Relaxed structures from a DFT study of C on Te's site in ZnTe (F-43m)

They can include metastable forms and reference structures, such as a clean host or a free molecule. Learned potentials proposed many of the starting structures, and made any amorphous part.

A periodic cell (CTe26Zn27, charge -2), relaxed in r2SCAN+rVV10:
54
Lattice="9.1221 0 -9.1221 0 9.1221 -9.1221 9.1221 9.1221 0" pbc="T T T"
Zn 15.204 15.218 -18.197
Zn 9.506 9.52 -17.862
Zn 11.779 11.803 -17.862
Te 13.61 13.608 -16.787
Te 16.786 16.786 -16.759
C 10.641 10.662 -16.72
Zn 11.782 9.516 -15.588
Zn 9.49 11.789 -15.579
Zn 9.103 6.13 -15.183
Zn 6.126 9.108 -15.185
Zn 15.146 12.177 -15.196
Zn 12.171 15.145 -15.197
Te 13.606 10.586 -13.763
Te 10.581 13.609 -13.759
Te 10.675 7.666 -13.747
Te 7.659 10.678 -13.743
Te 16.727 13.66 -13.687
Te 13.676 16.708 -13.692
Zn 12.119 6.1 -12.16
Zn 9.106 9.112 -12.206
Zn 15.205 9.191 -12.164
Zn 6.084 12.135 -12.161
Zn 12.174 12.181 -12.225
Zn 9.176 15.218 -12.164
Zn 15.205 15.195 -12.165
Zn 9.116 3.058 -12.102
Zn 3.066 9.11 -12.117
Te 10.641 10.641 -10.663
Te 10.701 4.492 -10.57
Te 7.606 7.588 -10.641
Te 13.688 7.606 -10.647
Te 16.796 10.592 -10.569
Te 4.506 10.68 -10.584
Te 7.603 13.692 -10.645
Te 13.681 13.663 -10.643
Te 10.611 16.787 -10.581
Zn 6.141 3.061 -9.13
Zn 9.115 6.03 -9.13
Zn 3.065 6.132 -9.142
Zn 6.043 9.114 -9.142
Zn 12.164 9.137 -9.117
Zn 9.129 12.173 -9.119
Te 10.644 7.583 -7.603
Te 4.503 7.669 -7.572
Te 7.588 10.64 -7.606
Te 13.703 10.644 -7.596
Te 10.647 13.704 -7.601
Te 7.673 4.494 -7.545
Zn 3.043 3.051 -6.08
Zn 6.086 6.102 -6.126
Zn 9.132 9.136 -6.081
Te 4.566 4.574 -4.558
Te 7.602 7.607 -4.557
Te 10.652 10.642 -4.54

A periodic cell (CTe26Zn27), relaxed in r2SCAN+rVV10:
54
Lattice="9.1221 0 -9.1221 0 9.1221 -9.1221 9.1221 9.1221 0" pbc="T T T"
Te 16.781 16.765 -16.684
Te 13.023 13.019 -16.537
C 11.394 11.386 -16.442
Zn 12.131 9.771 -15.511
Zn 9.788 12.132 -15.517
Zn 15.068 12.083 -15.131
Zn 12.07 15.066 -15.139
Te 10.718 7.779 -13.82
Te 7.764 10.73 -13.823
Te 16.654 13.702 -13.785
Te 13.704 16.644 -13.797
Te 13.679 10.602 -13.488
Te 10.596 13.678 -13.487
Zn 6.087 6.097 -12.169
Zn 9.115 9.142 -12.23
Zn 15.193 9.063 -12.081
Zn 9.04 15.194 -12.073
Zn 12.184 12.188 -12.01
Te 10.628 4.516 -10.724
Te 7.624 7.603 -10.684
Te 4.521 10.584 -10.748
Te 16.723 10.713 -10.661
Te 10.708 16.706 -10.654
Te 13.589 7.551 -10.607
Te 10.609 10.613 -10.586
Te 7.536 13.587 -10.593
Te 13.735 13.727 -10.557
Zn 9.108 6.038 -9.173
Zn 6.053 9.103 -9.181
Zn 6.14 3.112 -9.027
Zn 3.105 6.13 -9.025
Zn 12.114 9.122 -9.039
Zn 9.115 12.123 -9.036
Te 10.621 7.526 -7.583
Te 7.526 10.619 -7.584
Te 13.7 10.638 -7.61
Te 10.649 13.686 -7.6
Te 7.746 4.514 -7.523
Te 4.529 7.732 -7.542
Zn 6.104 6.108 -6.127
Zn 9.087 9.092 -6.114
Zn 12.168 12.156 -6.096
Zn 6.11 0.093 -6.027
Zn 0.098 6.107 -6.021
Te 4.563 4.574 -4.609
Te 10.617 10.615 -4.618
Te 7.586 7.588 -4.517
Zn 6.082 2.99 -3.165
Zn 2.974 6.108 -3.161
Zn 12.195 9.076 -3.185
Zn 9.097 12.219 -3.166
Zn 8.945 8.948 -0.285
Zn 2.5 2.465 -0.171
Zn 6.319 6.338 -0.23

A periodic cell (CTe26Zn27, charge -1, atomic moments summing to 0.7 μB), relaxed in r2SCAN+rVV10:
54
Lattice="9.1221 0 -9.1221 0 9.1221 -9.1221 9.1221 9.1221 0" pbc="T T T"
Zn 15.197 15.214 -18.209
Zn 9.495 9.501 -17.874
Zn 11.752 11.831 -17.849
Te 13.602 13.597 -16.787
Te 16.778 16.775 -16.761
C 10.638 10.631 -16.727
Zn 11.777 9.504 -15.579
Zn 9.509 11.825 -15.604
Zn 9.1 6.123 -15.19
Zn 6.121 9.119 -15.192
Zn 15.14 12.173 -15.198
Zn 12.168 15.153 -15.202
Te 13.601 10.571 -13.768
Te 7.659 10.675 -13.751
Te 10.582 13.599 -13.766
Te 10.667 7.653 -13.745
Te 16.717 13.657 -13.69
Te 13.673 16.709 -13.695
Zn 12.12 6.096 -12.162
Zn 9.102 9.123 -12.208
Zn 15.2 9.183 -12.168
Zn 6.081 12.143 -12.165
Zn 12.172 12.174 -12.23
Zn 9.164 15.217 -12.17
Zn 15.2 15.202 -12.17
Zn 9.105 3.056 -12.11
Zn 3.06 9.122 -12.122
Te 10.639 10.635 -10.665
Te 13.678 13.659 -10.652
Te 10.686 4.484 -10.573
Te 7.599 7.589 -10.646
Te 13.682 7.596 -10.65
Te 16.79 10.581 -10.576
Te 4.497 10.679 -10.583
Te 7.599 13.681 -10.649
Te 10.609 16.777 -10.588
Zn 6.133 3.058 -9.141
Zn 9.109 6.042 -9.134
Zn 3.06 6.126 -9.143
Zn 6.038 9.126 -9.141
Zn 12.161 9.135 -9.121
Zn 9.127 12.17 -9.121
Te 7.671 4.482 -7.558
Te 10.639 7.579 -7.607
Te 4.501 7.658 -7.576
Te 7.585 10.636 -7.606
Te 13.699 10.639 -7.603
Te 10.645 13.694 -7.603
Zn 3.04 3.048 -6.083
Zn 6.084 6.099 -6.126
Zn 9.128 9.136 -6.083
Te 4.563 4.563 -4.562
Te 7.598 7.597 -4.563
Te 10.645 10.639 -4.544

A periodic cell (CTe26Zn27), relaxed in r2SCAN+rVV10:
54
Lattice="9.1221 0 -9.1221 0 9.1221 -9.1221 9.1221 9.1221 0" pbc="T T T"
Zn 9.378 9.383 -17.878
Te 13.748 13.732 -16.701
Te 16.749 16.763 -16.714
C 10.315 10.302 -16.43
Zn 11.775 9.373 -15.505
Zn 9.407 11.794 -15.519
Zn 18.223 15.2 -15.2
Te 13.588 10.563 -13.786
Te 10.585 13.593 -13.79
Te 10.616 7.646 -13.735
Te 7.645 10.649 -13.749
Te 16.711 13.657 -13.685
Te 13.665 16.712 -13.688
Zn 9.101 9.132 -12.168
Zn 12.177 12.177 -12.246
Zn 15.188 15.194 -12.163
Te 10.609 4.605 -10.724
Te 13.69 7.628 -10.671
Te 4.61 10.607 -10.715
Te 10.647 10.656 -10.679
Te 7.626 13.697 -10.672
Te 13.673 13.661 -10.661
Te 7.589 7.587 -10.645
Te 16.791 10.571 -10.576
Te 10.597 16.785 -10.588
Zn 6.134 3.061 -9.159
Zn 3.06 6.126 -9.163
Zn 9.102 6.08 -9.095
Zn 6.08 9.107 -9.091
Zn 12.17 9.16 -9.143
Zn 9.144 12.181 -9.14
Te 7.681 4.479 -7.58
Te 10.655 7.607 -7.63
Te 4.491 7.666 -7.594
Te 7.616 10.644 -7.623
Te 13.7 10.659 -7.625
Te 10.648 13.709 -7.623
Zn 6.101 6.102 -6.154
Zn 12.114 6.077 -6.07
Zn 9.127 9.121 -6.098
Zn 15.187 9.13 -6.077
Zn 6.071 12.102 -6.062
Zn 12.167 12.184 -6.116
Te 4.571 4.58 -4.605
Te 7.606 7.598 -4.59
Te 10.649 10.647 -4.592
Zn 6.133 3.085 -3.113
Zn 9.171 6.098 -3.082
Zn 3.065 6.154 -3.12
Zn 12.107 9.1 -3.05
Zn 6.095 9.166 -3.08
Zn 9.091 12.103 -3.042
Zn 3.375 3.389 -0.343
Zn 6.14 6.151 -0.046

A periodic cell (CTe26Zn27), relaxed in r2SCAN+rVV10:
54
Lattice="9.1221 0 -9.1221 0 9.1221 -9.1221 9.1221 9.1221 0" pbc="T T T"
Zn 9.48 9.405 -17.957
Zn 11.789 11.841 -17.903
C 10.845 10.394 -16.96
Te 13.609 13.59 -16.806
Te 16.784 16.757 -16.791
Zn 11.829 9.398 -15.58
Zn 12.201 15.182 -15.26
Zn 15.144 12.162 -15.216
Zn 18.222 15.226 -15.215
Te 10.674 7.63 -13.771
Te 13.617 10.547 -13.8
Te 7.615 10.6 -13.718
Te 16.721 13.649 -13.713
Te 10.675 13.656 -13.709
Te 13.691 16.71 -13.711
Zn 12.136 6.081 -12.179
Zn 3.067 9.135 -12.167
Zn 9.165 9.092 -12.195
Zn 15.197 9.152 -12.189
Zn 12.213 12.107 -12.218
Zn 15.222 15.192 -12.197
Zn 9.105 3.046 -12.135
Te 7.608 7.588 -10.669
Te 13.687 7.582 -10.673
Te 10.653 10.628 -10.667
Te 13.702 13.648 -10.681
Te 7.617 13.672 -10.661
Te 10.689 4.478 -10.604
Te 16.803 10.553 -10.613
Te 4.502 10.673 -10.594
Te 10.656 16.757 -10.625
Zn 9.162 6.068 -9.175
Zn 6.073 9.135 -9.153
Zn 15.237 12.107 -9.189
Zn 12.193 15.207 -9.16
Zn 15.193 6.076 -9.121
Zn 12.173 9.11 -9.148
Zn 9.138 12.16 -9.13
Te 7.61 4.533 -7.657
Te 4.527 7.639 -7.622
Te 10.646 7.589 -7.621
Te 7.598 10.641 -7.618
Te 13.689 10.63 -7.63
Te 10.65 13.69 -7.623
Zn 9.094 3.083 -6.07
Zn 6.067 6.115 -6.099
Zn 9.138 9.142 -6.102
Zn 15.22 9.09 -6.144
Zn 12.162 12.162 -6.108
Te 4.566 4.551 -4.587
Te 7.616 7.598 -4.587
Te 10.649 10.646 -4.568
Zn 6.065 3.057 -3.033
Zn 9.133 6.115 -3.036

A periodic cell (CTe63Zn64, charge -2), relaxed in r2SCAN+rVV10:
128
Lattice="-12.1628 0 12.1628 0 12.1628 12.1628 -12.1628 12.1628 0" pbc="T T T"
Zn -15.146 12.146 3.049
Zn -12.178 9.176 3.051
Te -10.609 10.716 4.479
Te -13.61 13.714 4.482
Te -4.553 4.553 4.558
Te -7.608 7.61 4.555
Zn -9.165 9.17 6.034
Zn -12.176 12.148 6.019
Zn -15.158 15.164 6.034
Zn -12.17 6.078 6.094
Zn -6.092 6.079 6.072
Te -7.605 4.553 7.61
Te -10.633 7.593 7.603
Te -4.563 7.598 7.6
Te -13.68 10.636 7.596
Te -7.606 10.642 7.59
Te -16.725 13.685 7.6
Te -10.646 13.675 7.576
Te -13.681 16.714 7.593
Zn -12.171 9.109 9.117
Zn -6.085 9.129 9.125
Zn -15.209 12.153 9.114
Zn -9.131 12.171 9.104
Zn -12.152 15.193 9.105
Zn -15.199 18.242 9.126
Zn -12.17 3.044 9.19
Zn -9.158 6.034 9.17
Zn -21.274 12.147 9.181
Zn -18.291 15.164 9.167
Te -13.676 7.582 10.649
Te -7.602 7.588 10.645
Te -16.727 10.637 10.644
Te -10.637 10.629 10.637
Te -4.551 10.642 10.647
Te -13.683 13.677 10.639
Te -7.601 13.674 10.642
Te -16.731 16.713 10.644
Te -10.646 16.72 10.642
Te -13.68 19.77 10.645
Te -10.595 4.473 10.726
Te -19.842 13.716 10.717
Zn -21.274 9.177 12.149
Zn -18.303 12.15 12.148
Zn -15.138 3.045 12.155
Zn -12.169 6.011 12.157
Zn -18.232 6.079 12.156
Zn -15.207 9.109 12.154
Zn -9.129 9.102 12.173
Zn -12.169 12.147 12.154
Zn -6.062 12.172 12.173
Zn -15.217 15.192 12.172
Zn -9.12 15.204 12.158
Zn -18.293 18.19 12.193
Zn -12.152 18.263 12.173
Zn -15.159 21.329 12.204
Zn -23.941 12.547 12.546
Zn -21.669 14.823 12.546
Te -19.848 16.634 13.635
Te -13.605 22.877 13.645
Te -13.602 4.473 13.73
Te -16.723 7.595 13.693
Te -10.643 7.571 13.683
Te -13.686 10.63 13.686
Te -7.6 10.636 13.681
Te -19.844 10.717 13.715
C -22.806 13.685 13.681
Te -16.747 13.676 13.68
Te -10.647 13.672 13.678
Te -4.535 13.678 13.685
Te -13.683 16.72 13.68
Te -7.599 16.718 13.686
Te -16.727 19.752 13.671
Te -10.641 19.785 13.684
Zn -21.672 12.544 14.815
Zn -23.95 14.816 14.817
Zn -15.156 6.035 15.168
Zn -12.152 9.102 15.196
Zn -18.292 9.171 15.161
Zn -15.219 12.171 15.194
Zn -9.119 12.157 15.206
Zn -18.311 15.204 15.206
Zn -12.167 15.203 15.206
Zn -6.065 15.19 15.196
Zn -21.284 18.171 15.206
Zn -15.213 18.242 15.209
Zn -9.132 18.258 15.194
Zn -18.244 21.269 15.206
Te -19.853 13.633 16.635
Te -22.855 16.634 16.638
Te -13.68 7.589 16.723
Te -16.734 10.642 16.72
Te -10.645 10.636 16.726
Te -13.683 13.674 16.726
Te -7.596 13.673 16.73
Te -16.734 16.705 16.715
Te -10.64 16.718 16.727
Te -19.774 19.743 16.715
Te -13.678 19.756 16.722
Te -16.716 22.792 16.717
Zn -15.2 9.129 18.241
Zn -18.298 12.199 18.19
Zn -21.283 15.205 18.175
Zn -15.212 15.203 18.248
Zn -24.293 18.191 18.194
Zn -18.249 18.232 18.238
Zn -21.282 21.27 18.245
Zn -15.202 21.276 18.245
Zn -12.152 12.171 18.264
Zn -9.13 15.19 18.261
Zn -18.235 24.305 18.252
Te -13.679 10.642 19.775
Te -16.727 13.664 19.762
Te -10.64 13.678 19.792
Te -19.774 16.706 19.753
Te -13.679 16.704 19.775
Te -16.725 19.75 19.763
Te -22.817 19.753 19.761
Te -19.77 22.793 19.772
Zn -15.157 12.203 21.332
Zn -18.241 15.204 21.276
Zn -21.279 18.243 21.276
Zn -15.201 18.236 21.287
Zn -24.284 21.33 21.33
Zn -18.242 21.276 21.286
Te -16.714 16.705 22.809
Te -19.766 19.757 22.81
Te -13.598 13.632 22.891
Te -22.842 22.878 22.884

A periodic cell (CTe63Zn64), relaxed in r2SCAN+rVV10:
128
Lattice="-12.1628 0 12.1628 0 12.1628 12.1628 -12.1628 12.1628 0" pbc="T T T"
Zn -15.206 12.155 3.056
Te -4.553 4.562 4.546
Te -7.601 7.61 4.544
Te -10.659 10.679 4.524
Te -13.64 13.681 4.513
Zn -3.002 3.054 6.038
Zn -9.116 9.164 6.037
Zn -6.074 6.097 6.059
Zn -12.183 12.156 6.079
Te -7.597 4.565 7.59
Te -10.646 7.627 7.571
Te -4.557 7.605 7.593
Te -13.693 10.633 7.609
Te -7.602 10.653 7.59
Te -16.699 13.682 7.574
Te -10.643 13.683 7.585
Te -13.671 16.724 7.59
Zn -6.054 3.052 9.09
Zn -9.116 6.116 9.084
Zn -3.026 6.095 9.107
Zn -12.167 9.118 9.132
Zn -6.072 9.14 9.107
Zn -15.21 12.162 9.133
Zn -9.128 12.173 9.112
Zn -12.155 15.201 9.112
Zn -6.082 15.196 9.114
Te -10.681 4.58 10.608
Te -13.684 7.586 10.648
Te -7.598 7.609 10.635
Te -16.737 10.638 10.649
Te -10.643 10.643 10.639
Te -4.557 10.652 10.641
Te -19.744 13.639 10.614
Te -13.682 13.683 10.64
Te -7.604 13.679 10.642
Te -16.715 16.727 10.636
Te -10.646 16.722 10.641
Te -13.672 19.769 10.639
Zn -8.829 3.335 11.867
Zn -21.28 9.161 12.149
Zn -3.004 9.162 12.149
Zn -15.155 3.043 12.151
Zn -12.194 6.068 12.208
Zn -6.048 6.118 12.153
Zn -15.211 9.114 12.163
Zn -9.123 9.131 12.162
Zn -18.255 12.132 12.212
Zn -12.167 12.162 12.162
Zn -6.073 12.177 12.169
Zn -15.199 15.204 12.164
Zn -9.123 15.206 12.159
Zn -12.153 18.257 12.169
Zn -24.076 12.41 12.546
Te -13.594 4.456 13.726
Te -16.725 7.594 13.687
Te -10.64 7.6 13.678
Te -13.683 10.634 13.677
Te -7.6 10.642 13.682
Te -19.866 10.724 13.72
Te -16.718 13.678 13.681
Te -10.645 13.679 13.68
Te -4.545 13.686 13.682
Te -19.733 16.743 13.72
Te -13.682 16.723 13.682
Te -7.604 16.722 13.683
Te -16.695 19.79 13.688
Te -10.642 19.78 13.683
Te -13.651 22.841 13.691
C -23.146 13.333 14.009
Zn -21.681 12.407 14.94
Zn -24.06 14.822 14.925
Zn -15.155 6.042 15.17
Zn -9.175 6.069 15.231
Zn -12.162 9.12 15.202
Zn -6.096 9.119 15.208
Zn -18.283 9.168 15.168
Zn -15.2 12.157 15.203
Zn -9.127 12.161 15.202
Zn -18.259 15.138 15.237
Zn -12.167 15.2 15.203
Zn -6.075 15.201 15.193
Zn -15.213 18.226 15.208
Zn -9.13 18.254 15.194
Zn -12.183 21.284 15.22
Te -19.872 13.623 16.63
Te -22.854 16.617 16.627
Te -13.676 7.589 16.713
Te -16.729 10.639 16.711
Te -10.641 10.636 16.722
Te -13.685 13.679 16.724
Te -7.604 13.683 16.721
Te -16.74 16.703 16.724
Te -10.645 16.722 16.721
Te -19.776 19.747 16.723
Te -13.694 19.749 16.736
Te -16.737 22.799 16.736
Zn -15.196 9.126 18.231
Zn -18.284 12.181 18.187
Zn -12.169 12.154 18.24
Zn -21.282 15.203 18.189
Zn -9.126 15.204 18.238
Zn -24.301 18.202 18.186
Zn -21.294 21.276 18.248
Zn -6.104 12.163 18.254
Zn -15.213 15.191 18.25
Zn -18.259 18.228 18.25
Zn -12.17 18.224 18.254
Zn -15.215 21.278 18.253
Te -13.68 10.639 19.768
Te -16.729 13.661 19.76
Te -10.645 13.678 19.756
Te -19.779 16.702 19.757
Te -13.688 16.702 19.781
Te -22.818 19.754 19.759
Te -16.734 19.751 19.768
Te -19.779 22.796 19.779
Zn -9.183 12.128 21.291
Zn -15.16 12.183 21.318
Zn -12.199 15.139 21.296
Zn -21.288 18.241 21.276
Zn -15.213 18.234 21.292
Zn -24.3 21.327 21.317
Zn -18.253 21.274 21.293
Te -16.72 16.703 22.81
Te -19.774 19.758 22.812
Te -13.598 13.621 22.905
Te -22.852 22.883 22.901
Zn -18.239 18.24 24.322

A periodic cell (CTe63Zn64, charge -1, atomic moments summing to 0.7 μB), relaxed in r2SCAN+rVV10:
128
Lattice="-12.1628 0 12.1628 0 12.1628 12.1628 -12.1628 12.1628 0" pbc="T T T"
Zn -12.173 9.178 3.046
Zn -15.142 12.16 3.042
Te -10.607 10.718 4.476
Te -13.587 13.72 4.463
Te -4.552 4.551 4.551
Te -7.61 7.608 4.553
Zn -9.159 9.17 6.034
Zn -12.168 12.163 6.02
Zn -15.153 15.177 6.026
Zn -12.174 6.082 6.092
Zn -6.091 6.082 6.071
Zn -15.203 9.123 6.079
Te -7.611 4.552 7.61
Te -10.635 7.595 7.602
Te -4.563 7.596 7.599
Te -13.678 10.646 7.59
Te -7.608 10.643 7.589
Te -16.726 13.689 7.598
Te -10.641 13.679 7.576
Te -13.675 16.713 7.588
Zn -15.202 6.079 9.123
Zn -18.246 9.124 9.122
Zn -12.168 9.118 9.115
Zn -6.086 9.13 9.124
Zn -15.208 12.16 9.117
Zn -9.13 12.173 9.106
Zn -12.15 15.195 9.108
Zn -15.201 18.243 9.124
Zn -12.178 3.042 9.187
Zn -9.158 6.038 9.17
Zn -21.281 12.161 9.184
Zn -18.299 15.177 9.171
Te -13.68 7.594 10.646
Te -7.61 7.588 10.648
Te -16.735 10.646 10.648
Te -10.64 10.636 10.638
Te -4.553 10.644 10.646
Te -13.684 13.682 10.64
Te -7.6 13.677 10.64
Te -16.736 16.712 10.649
Te -10.644 16.721 10.641
Te -13.679 19.767 10.645
Te -10.607 4.471 10.73
Te -19.862 13.721 10.738
Zn -15.138 3.043 12.149
Zn -12.173 6.031 12.153
Zn -18.233 6.083 12.151
Zn -15.21 9.119 12.158
Zn -9.132 9.112 12.172
Zn -21.279 9.179 12.153
Zn -18.305 12.165 12.158
Zn -12.167 12.158 12.155
Zn -6.065 12.175 12.171
Zn -15.216 15.195 12.174
Zn -9.119 15.206 12.157
Zn -18.298 18.199 12.19
Zn -12.152 18.262 12.173
Zn -15.16 21.33 12.193
Zn -23.947 12.534 12.537
Zn -21.695 14.87 12.567
Te -19.854 16.633 13.644
Te -13.602 22.879 13.642
Te -13.593 4.469 13.72
Te -16.723 7.595 13.691
Te -10.643 7.575 13.682
Te -13.685 10.638 13.684
Te -7.602 10.639 13.68
Te -19.849 10.72 13.718
C -22.804 13.657 13.683
Te -16.748 13.679 13.684
Te -10.646 13.678 13.678
Te -4.533 13.68 13.681
Te -13.684 16.721 13.681
Te -7.598 16.723 13.679
Te -16.729 19.755 13.672
Te -10.641 19.785 13.684
Zn -21.662 12.534 14.829
Zn -23.917 14.867 14.802
Zn -15.155 6.038 15.167
Zn -12.153 9.113 15.193
Zn -18.292 9.17 15.166
Zn -15.217 12.173 15.195
Zn -9.123 12.16 15.202
Zn -18.31 15.204 15.21
Zn -12.168 15.206 15.205
Zn -6.069 15.194 15.189
Zn -21.279 18.191 15.208
Zn -15.212 18.244 15.206
Zn -9.133 18.256 15.193
Zn -18.243 21.281 15.203
Te -19.853 13.631 16.634
Te -22.843 16.635 16.635
Te -13.678 7.588 16.715
Te -16.734 10.642 16.715
Te -10.645 10.639 16.724
Te -13.685 13.678 16.725
Te -7.604 13.681 16.722
Te -16.736 16.708 16.715
Te -10.646 16.723 16.727
Te -19.772 19.755 16.716
Te -13.68 19.765 16.719
Te -16.713 22.807 16.713
Zn -15.201 9.13 18.239
Zn -18.296 12.194 18.191
Zn -21.276 15.204 18.178
Zn -15.213 15.204 18.247
Zn -24.296 18.201 18.19
Zn -18.252 18.237 18.235
Zn -21.285 21.282 18.245
Zn -18.243 24.323 18.243
Zn -12.153 12.175 18.261
Zn -9.137 15.194 18.257
Te -13.679 10.644 19.772
Te -16.728 13.664 19.76
Te -10.644 13.681 19.793
Te -19.773 16.708 19.751
Te -13.682 16.706 19.776
Te -22.815 19.756 19.759
Te -16.727 19.755 19.761
Te -19.773 22.807 19.775
Zn -15.158 12.201 21.329
Zn -18.242 15.204 21.275
Zn -21.281 18.244 21.276
Zn -24.293 21.331 21.327
Te -16.712 16.706 22.806
Te -19.77 19.765 22.808
Te -13.596 13.626 22.892
Te -22.845 22.88 22.885

A periodic cell (CTe26Zn27), relaxed in HSE06:
54
Lattice="9.1221 0 -9.1221 0 9.1221 -9.1221 9.1221 9.1221 0" pbc="T T T"
Zn 9.363 9.357 -17.899
Te 13.745 13.735 -16.705
Te 16.764 16.773 -16.715
C 10.292 10.275 -16.399
Zn 11.793 9.354 -15.471
Zn 9.383 11.803 -15.489
Zn 18.223 15.188 -15.199
Te 7.649 10.643 -13.751
Te 13.596 10.572 -13.78
Te 10.588 13.595 -13.787
Te 10.617 7.647 -13.742
Te 16.707 13.655 -13.688
Te 13.664 16.71 -13.688
Zn 9.1 9.123 -12.161
Zn 12.178 12.178 -12.24
Zn 15.188 15.192 -12.166
Te 10.608 4.608 -10.723
Te 13.691 7.628 -10.67
Te 4.607 10.617 -10.713
Te 10.649 10.653 -10.684
Te 7.629 13.7 -10.672
Te 13.673 13.662 -10.66
Te 7.586 7.587 -10.644
Te 16.794 10.578 -10.58
Te 10.602 16.79 -10.589
Zn 6.132 3.059 -9.159
Zn 3.059 6.122 -9.164
Zn 9.097 6.083 -9.094
Zn 6.08 9.106 -9.092
Zn 12.166 9.159 -9.145
Zn 9.146 12.178 -9.145
Te 7.682 4.477 -7.578
Te 10.653 7.61 -7.631
Te 4.484 7.671 -7.588
Te 7.615 10.65 -7.628
Te 13.7 10.653 -7.628
Te 10.646 13.705 -7.627
Zn 6.1 6.104 -6.147
Zn 12.113 6.081 -6.07
Zn 9.129 9.128 -6.105
Zn 15.181 9.124 -6.076
Zn 6.071 12.104 -6.064
Zn 12.166 12.179 -6.123
Te 4.571 4.577 -4.609
Te 7.608 7.604 -4.59
Te 10.648 10.65 -4.594
Zn 6.145 3.087 -3.122
Zn 9.166 6.102 -3.08
Zn 3.069 6.158 -3.123
Zn 12.11 9.102 -3.055
Zn 6.096 9.163 -3.077
Zn 9.089 12.106 -3.049
Zn 3.396 3.408 -0.368
Zn 6.148 6.16 -0.045

A periodic cell (CTe26Zn27, charge -1, net moment 1 μB), relaxed in HSE06:
54
Lattice="9.1221 0 -9.1221 0 9.1221 -9.1221 9.1221 9.1221 0" pbc="T T T"
Zn 15.197 15.215 -18.213
Zn 9.493 9.496 -17.878
Zn 11.75 11.84 -17.847
Te 13.607 13.602 -16.781
Te 16.777 16.772 -16.762
C 10.638 10.624 -16.727
Zn 11.782 9.499 -15.576
Zn 9.516 11.835 -15.606
Zn 9.101 6.12 -15.192
Zn 6.117 9.118 -15.198
Zn 15.143 12.171 -15.197
Zn 12.167 15.158 -15.202
Te 13.607 10.575 -13.762
Te 7.661 10.67 -13.753
Te 10.588 13.605 -13.76
Te 10.67 7.648 -13.745
Te 16.715 13.66 -13.69
Te 13.675 16.711 -13.692
Zn 12.125 6.097 -12.16
Zn 9.11 9.122 -12.205
Zn 15.201 9.178 -12.167
Zn 6.082 12.152 -12.164
Zn 12.173 12.172 -12.226
Zn 9.159 15.217 -12.17
Zn 15.2 15.201 -12.169
Zn 9.102 3.053 -12.113
Zn 3.052 9.12 -12.126
Te 10.64 10.638 -10.662
Te 13.677 13.662 -10.653
Te 10.682 4.487 -10.58
Te 7.597 7.592 -10.648
Te 13.682 7.599 -10.647
Te 16.789 10.579 -10.577
Te 4.495 10.674 -10.583
Te 7.603 13.682 -10.644
Te 10.608 16.773 -10.59
Zn 6.131 3.054 -9.143
Zn 9.11 6.045 -9.134
Zn 3.057 6.122 -9.143
Zn 6.041 9.125 -9.134
Zn 12.158 9.134 -9.122
Zn 9.128 12.166 -9.12
Te 7.665 4.485 -7.562
Te 10.64 7.582 -7.606
Te 4.501 7.652 -7.574
Te 7.588 10.639 -7.605
Te 13.695 10.639 -7.607
Te 10.642 13.693 -7.605
Zn 6.085 6.099 -6.119
Zn 9.127 9.135 -6.086
Zn 12.158 12.166 -6.087
Te 4.559 4.561 -4.565
Te 7.6 7.6 -4.562
Te 10.64 10.639 -4.548

A periodic cell (CTe26Zn27, charge -2), relaxed in HSE06:
54
Lattice="9.1221 0 -9.1221 0 9.1221 -9.1221 9.1221 9.1221 0" pbc="T T T"
Zn 15.204 15.218 -18.197
Zn 9.506 9.52 -17.862
Zn 11.779 11.803 -17.862
Te 13.61 13.608 -16.787
Te 16.786 16.786 -16.759
C 10.641 10.662 -16.72
Zn 11.782 9.516 -15.588
Zn 9.49 11.789 -15.579
Zn 9.103 6.13 -15.183
Zn 6.126 9.108 -15.185
Zn 15.146 12.177 -15.196
Zn 12.171 15.145 -15.197
Te 13.606 10.586 -13.763
Te 10.581 13.609 -13.759
Te 10.675 7.666 -13.747
Te 7.659 10.678 -13.743
Te 16.727 13.66 -13.687
Te 13.676 16.708 -13.692
Zn 12.119 6.1 -12.16
Zn 9.106 9.112 -12.206
Zn 15.205 9.191 -12.164
Zn 6.084 12.135 -12.161
Zn 12.174 12.181 -12.225
Zn 9.176 15.218 -12.164
Zn 15.205 15.195 -12.165
Zn 9.116 3.058 -12.102
Zn 3.066 9.11 -12.117
Te 10.641 10.641 -10.663
Te 10.701 4.492 -10.57
Te 7.606 7.588 -10.641
Te 13.688 7.606 -10.647
Te 16.796 10.592 -10.569
Te 4.506 10.68 -10.584
Te 7.603 13.692 -10.645
Te 13.681 13.663 -10.643
Te 10.611 16.787 -10.581
Zn 6.141 3.061 -9.13
Zn 9.115 6.03 -9.13
Zn 3.065 6.132 -9.142
Zn 6.043 9.114 -9.142
Zn 12.164 9.137 -9.117
Zn 9.129 12.173 -9.119
Te 10.644 7.583 -7.603
Te 4.503 7.669 -7.572
Te 7.588 10.64 -7.606
Te 13.703 10.644 -7.596
Te 10.647 13.704 -7.601
Te 7.673 4.494 -7.545
Zn 3.043 3.051 -6.08
Zn 6.086 6.102 -6.126
Zn 9.132 9.136 -6.081
Te 4.566 4.574 -4.558
Te 7.602 7.607 -4.557
Te 10.652 10.642 -4.54
